Relaxed structures: RhSi

Biaxial strain was applied to RhSi in the (100) plane. Positive strain is tensile. The atoms and the rest of the lattice relaxed, so that the only stress is the imposed one.

RhSi (P21/c), relaxed in PBE (GPAW):
{"group": "P2_1/c", "cell": {"a": 4.623, "b": 4.607, "c": 5.636, "beta": 115.07}, "sites": [["Rh", "4e", 0.2999, 0.6428, 0.6195], ["Si", "4e", 0.2127, 0.1468, 0.4427]]}

RhSi (P21/c), -0.5% biaxial strain in the (100) plane, relaxed in PBE (GPAW):
{"group": "P2_1/c", "cell": {"a": 4.638, "b": 4.584, "c": 5.608, "beta": 114.97}, "sites": [["Rh", "4e", 0.2995, 0.6427, 0.6189], ["Si", "4e", 0.2119, 0.1469, 0.4425]]}

RhSi (P21/c), -1% biaxial strain in the (100) plane, relaxed in PBE (GPAW):
{"group": "P2_1/c", "cell": {"a": 4.654, "b": 4.561, "c": 5.58, "beta": 114.89}, "sites": [["Rh", "4e", 0.2992, 0.6426, 0.6183], ["Si", "4e", 0.2111, 0.1469, 0.4421]]}

RhSi (P21/c), -1.5% biaxial strain in the (100) plane, relaxed in PBE (GPAW):
{"group": "P2_1/c", "cell": {"a": 4.67, "b": 4.537, "c": 5.552, "beta": 114.8}, "sites": [["Rh", "4e", 0.2988, 0.6425, 0.6177], ["Si", "4e", 0.2102, 0.147, 0.4417]]}

RhSi (P21/c), -1.5% biaxial strain in the (100) plane, other dimensions held, relaxed in PBE (GPAW):
{"group": "P2_1/c", "cell": {"a": 4.61, "b": 4.537, "c": 5.552, "beta": 114.74}, "sites": [["Rh", "4e", 0.2999, 0.6437, 0.6167], ["Si", "4e", 0.21, 0.1474, 0.4398]]}
